Computed properties of W3Cu2 (I4/mmm)

W3Cu2 was built from V3Cu2 (I4/mmm) by replacing V by Zr, then replacing Zr by W.

r2SCAN: meta-GGA DFT (our DFT code), gave the structure
HSE06: hybrid DFT (our DFT code), relaxed for itself
PBEsol: plane-wave DFT (our DFT code), relaxed for itself
HSE12s+SOC: hybrid DFT (our DFT code), relaxed for itself

Computing times, on virtual CPUs of a shared AMD EPYC server
Method | k-points | One run
r2SCAN (our DFT code) | 13×13×13 | 82 s on 1 CPU
r2SCAN (VASP) | 13×13×13 | not given
PBEsol (our DFT code) | 13×13×13 | 42 s on 1 CPU
mBEEF (VASP) | 13×13×13 | not given
r2SCAN+SOC (our DFT code) | 13×13×13 | 81 s on 2 CPUs
HSE12s+SOC (our DFT code) | 11×11×11 | 3.1 min on 16 CPUs
HSE06 (our DFT code) | 11×11×11 | 48 s on 12 CPUs
One run is the wall time to compute the 5-atom cell from scratch, at fixed geometry with those k-points, plus any analysis of its bands, orbitals and charges, which differs between methods.

HSE06 tends to make a metal's bands too wide and its moments too large, so a GGA is often nearer to measurement. HSE12s+SOC tends to make a metal's bands too wide and its moments too large, so a GGA is often nearer to measurement. HSE12s is a refit of the screened hybrid HSE06, with more exact exchange of half the range. The density of states is a broadened average over interpolated bands, and can be 20% or more from the value at the Fermi level itself.

The crystal is tetragonal (I4/mmm). Its primitive cell in extended XYZ format, in Å:
5
Lattice="0 -3.1636 0 -3.1636 0 0 1.5818 -1.5818 -7.1376" pbc="T T T"
W 0 0 0
W -1.582 -1.582 -1.496
W 0 -3.164 -5.641
Cu -1.582 -1.582 -4.183
Cu 0 -3.164 -2.955

Property | r2SCAN | HSE06 | PBEsol | HSE12s+SOC
Formation energy (eV/atom) | 0.354 | 0.433 | 0.318 | n/a
Volume per atom (Å³) | 14.29 | 14.33 | 14.12 | 14.38
Bulk modulus (GPa) | n/a | 240 | 251 | n/a
Density of states at E_F (states/eV per atom) | 0.70 | 0.55 | 0.70 | 0.51
Shear modulus (GPa) | n/a | 84 | 87 | n/a
Debye temperature from elasticity (K) | n/a | 317 | 324 | n/a
Highest phonon at Γ (cm⁻¹) | 213 | 211 | 215 | n/a

It has no band gap in r2SCAN, and the states at the Fermi level are mainly W d. It has none in HSE12s+SOC or HSE06 either. The force field EAM has no result, as it relaxes the crystal to another structure.

At 0 K, r2SCAN finds no imaginary vibration at the zone centre, though the machine-learned potential PET-OMat-S finds a vibration that is very soft or unstable. In r2SCAN it is unstable against its elements.